Relaxed structures: Ti2Ir2Co2ZnIn

In Ti2Ir2Co2ZnIn, one Zn atom in 4 was replaced by Li, Mg or Cd. All runs used one cell of 32 atoms, in which the atoms and the lattice relaxed.

Ti2Ir2Co2ZnIn (P-4m2), spin-polarized, relaxed in r2SCAN:
{"group": "P-4m2", "cell": {"a": 4.311, "c": 6.12}, "sites": [["Co", "2g", 0, 0.5, 0.2382], ["In", "1d", 0, 0, 0.5], ["Ir", "2g", 0, 0.5, 0.76], ["Ti", "1a", 0, 0, 0], ["Ti", "1c", 0.5, 0.5, 0.5], ["Zn", "1b", 0.5, 0.5, 0]]}

Li substituting for Zn in Ti2Ir2Co2ZnIn (P-4m2), 1 in 4, spin-polarized, relaxed in r2SCAN:
{"group": "I-4m2", "cell": {"a": 8.599, "c": 12.242}, "sites": [["Co", "8i", 0, 0.2486, 0.8814], ["Co", "8i", 0, 0.2499, 0.381], ["In", "8h", 0.2496, 0.2504, 0.25], ["Ir", "8i", 0, 0.2475, 0.119], ["Ir", "8i", 0, 0.2503, 0.6201], ["Li", "2a", 0, 0, 0], ["Ti", "2c", 0, 0.5, 0.25], ["Ti", "2d", 0, 0.5, 0.75], ["Ti", "4e", 0, 0, 0.2495], ["Ti", "8g", 0.2497, 0.2497, 0], ["Zn", "2b", 0, 0, 0.5], ["Zn", "4f", 0, 0.5, 0.0005]]}

Li substituting for Zn in Ti2Ir2Co2ZnIn (P-4m2), 1 in 4, spin-polarized, relaxed in PBEsol:
{"group": "I-4m2", "cell": {"a": 8.468, "c": 12.256}, "sites": [["Co", "8i", 0, 0.2482, 0.8816], ["Co", "8i", 0, 0.2501, 0.3811], ["In", "8h", 0.2494, 0.2506, 0.25], ["Ir", "8i", 0, 0.2466, 0.118], ["Ir", "8i", 0, 0.2505, 0.6196], ["Li", "2a", 0, 0, 0], ["Ti", "2c", 0, 0.5, 0.25], ["Ti", "2d", 0, 0.5, 0.75], ["Ti", "4e", 0, 0, 0.2495], ["Ti", "8g", 0.2498, 0.2498, 0], ["Zn", "2b", 0, 0, 0.5], ["Zn", "4f", 0, 0.5, 0.0006]]}

Mg substituting for Zn in Ti2Ir2Co2ZnIn (P-4m2), 1 in 4, spin-polarized, relaxed in r2SCAN:
{"group": "I-4m2", "cell": {"a": 8.642, "c": 12.255}, "sites": [["Co", "8i", 0, 0.2501, 0.3807], ["Co", "8i", 0, 0.2532, 0.8796], ["In", "8h", 0.25, 0.25, 0.75], ["Ir", "8i", 0, 0.2499, 0.62], ["Ir", "8i", 0, 0.251, 0.1204], ["Mg", "2a", 0, 0, 0], ["Ti", "2c", 0, 0.5, 0.25], ["Ti", "2d", 0, 0.5, 0.75], ["Ti", "4e", 0, 0, 0.2517], ["Ti", "8g", 0.2488, 0.2488, 0.5], ["Zn", "2b", 0, 0, 0.5], ["Zn", "4f", 0, 0.5, 0.5]]}

Mg substituting for Zn in Ti2Ir2Co2ZnIn (P-4m2), 1 in 4, spin-polarized, relaxed in PBEsol:
{"group": "I-4m2", "cell": {"a": 8.543, "c": 12.19}, "sites": [["Co", "8i", 0, 0.25, 0.3807], ["Co", "8i", 0, 0.2531, 0.8796], ["In", "8h", 0.25, 0.25, 0.75], ["Ir", "8i", 0, 0.2499, 0.6196], ["Ir", "8i", 0, 0.2513, 0.1199], ["Mg", "2a", 0, 0, 0], ["Ti", "2c", 0, 0.5, 0.25], ["Ti", "2d", 0, 0.5, 0.75], ["Ti", "4e", 0, 0, 0.2517], ["Ti", "8g", 0.2487, 0.2487, 0.5], ["Zn", "2b", 0, 0, 0.5], ["Zn", "4f", 0, 0.5, 0.5001]]}

Cd substituting for Zn in Ti2Ir2Co2ZnIn (P-4m2), 1 in 4, spin-polarized, relaxed in r2SCAN:
{"group": "I-4m2", "cell": {"a": 8.675, "c": 12.257}, "sites": [["Cd", "2a", 0, 0, 0], ["Co", "8i", 0, 0.2487, 0.619], ["Co", "8i", 0, 0.2574, 0.1214], ["In", "8h", 0.2494, 0.2506, 0.25], ["Ir", "8i", 0, 0.2491, 0.3801], ["Ir", "8i", 0, 0.2579, 0.8772], ["Ti", "2c", 0, 0.5, 0.25], ["Ti", "2d", 0, 0.5, 0.75], ["Ti", "4e", 0, 0, 0.2517], ["Ti", "8g", 0.2486, 0.2486, 0.5], ["Zn", "2b", 0, 0, 0.5], ["Zn", "4f", 0, 0.5, 0.0009]]}

Cd substituting for Zn in Ti2Ir2Co2ZnIn (P-4m2), 1 in 4, spin-polarized, relaxed in PBEsol:
{"group": "I-4m2", "cell": {"a": 8.584, "c": 12.159}, "sites": [["Cd", "2a", 0, 0, 0], ["Co", "8i", 0, 0.2486, 0.3809], ["Co", "8i", 0, 0.2579, 0.8783], ["In", "8h", 0.2493, 0.2507, 0.75], ["Ir", "8i", 0, 0.249, 0.6193], ["Ir", "8i", 0, 0.2581, 0.1223], ["Ti", "2c", 0, 0.5, 0.25], ["Ti", "2d", 0, 0.5, 0.75], ["Ti", "4e", 0, 0, 0.2515], ["Ti", "8g", 0.2488, 0.2488, 0.5], ["Zn", "2b", 0, 0, 0.5], ["Zn", "4f", 0, 0.5, 0.5011]]}
